Crystal record: Sr11Eu3Sn3As12 (R3)

The starting structure is that of Sr14Sn3As12 (R3), with the Sr on one of its sites replaced by Eu.

Method
VASP relaxed the atoms and the lattice in PBE+U, with PBE PAW potentials (As, Sr_sv, Sn_d, Eu), a 520 eV cutoff, Gaussian smearing of 0.1 eV, U = 6 eV on Eu f and 3×3×3 k-points along the computed cell's own vectors. The spins are collinear and spin–orbit coupling is left out, so no moment has an orbital part. An atom's moment is the part within a sphere round it, so the atoms' moments needn't add up to the cell's. In a test, a search of spin orders like the one below ended with antiparallel spins for three in four known antiferromagnets, and with parallel ones for seven in eight ferromagnets.

Computing times, on virtual CPUs of a shared server
Method | k-points | Work | Runs | Total CPU time
PBE+U (VASP) | 3×3×3 | 1 cell of 29 atoms, relaxed | 4 | 8.3 h
A total includes any relaxation, mostly from another method's geometry, and further runs for band edges, spin states, other properties or references, whose cells and meshes can differ.

The PBE+U formation energy is against the pure elements, each relaxed by the same method, and has no fitted corrections. In a test on known compounds, such values lay typically 0.05 eV per atom from measured enthalpies, and over 0.18 in one case of ten. It doesn't show whether the crystal is stable against other compounds.

Structure
The crystal is trigonal (R3). Its 29-atom cell in fractional coordinates:
a, b, c = 9.571, 9.571, 9.571 Å; α, β, γ = 87°, 87°, 87°
As 0.3288 0.5901 0.7036
As 0.7036 0.3288 0.5901
As 0.5901 0.7036 0.3288
As 0.9685 0.8593 0.584
As 0.584 0.9685 0.8593
As 0.8593 0.584 0.9685
As 0.3423 0.0844 0.4739
As 0.4739 0.3423 0.0844
As 0.0844 0.4739 0.3423
As 0.2266 0.8558 0.0956
As 0.0956 0.2266 0.8558
As 0.8558 0.0956 0.2266
Sr 0.272 0.7747 0.4127
Sr 0.4127 0.272 0.7747
Sr 0.7747 0.4127 0.272
Sr 0.5377 0.6528 0.9896
Sr 0.9896 0.5377 0.6528
Sr 0.6528 0.9896 0.5377
Sr 0.5373 0.0217 0.1747
Sr 0.1747 0.5373 0.0217
Sr 0.0217 0.1747 0.5373
Sr 0.186 0.186 0.186
Sr 0.4005 0.4005 0.4005
Sn 0.9982 0.9982 0.9982
Sn 0.8333 0.8333 0.8333
Sn 0.6102 0.6102 0.6102
Eu 0.2661 0.9098 0.7647
Eu 0.7647 0.2661 0.9098
Eu 0.9098 0.7647 0.2661

Spin moments in μB, in the same order of atoms:
PBE+U: −0.01 −0.01 −0.01 −0.01 −0.01 −0.01 −0.01 −0.01 −0.01 −0.02 −0.02 −0.02 0.00 0.00 0.00 0.00 0.00 0.00 0.00 0.00 0.00 0.00 0.00 0.00 0.00 0.00 6.74 6.74 6.74

Results
Property | Method and value
Net spin moment of the 29-atom cell | PBE+U gives 21.00 μB
Formation energy | PBE+U gives −1.020 eV/atom
Volume | PBE+U gives 30.11 Å³ per atom

In PBE+U the state given has parallel spins, and a gap at the computed k-points. Its spins started with sizes of 7 μB on Eu. The crystal was first relaxed from a start with parallel spins, and one other pattern of signs was then tried at that geometry. The first state is the one given. The other had antiparallel spins that don't cancel, with a net moment of 7.00 μB for this cell, and lay within 1 meV per atom of Eu of it, above or below. So small a difference leaves the true order open. The relaxation kept the symmetry of the atoms and their starting spins. Any distortions of under 0.02 Å were then averaged out.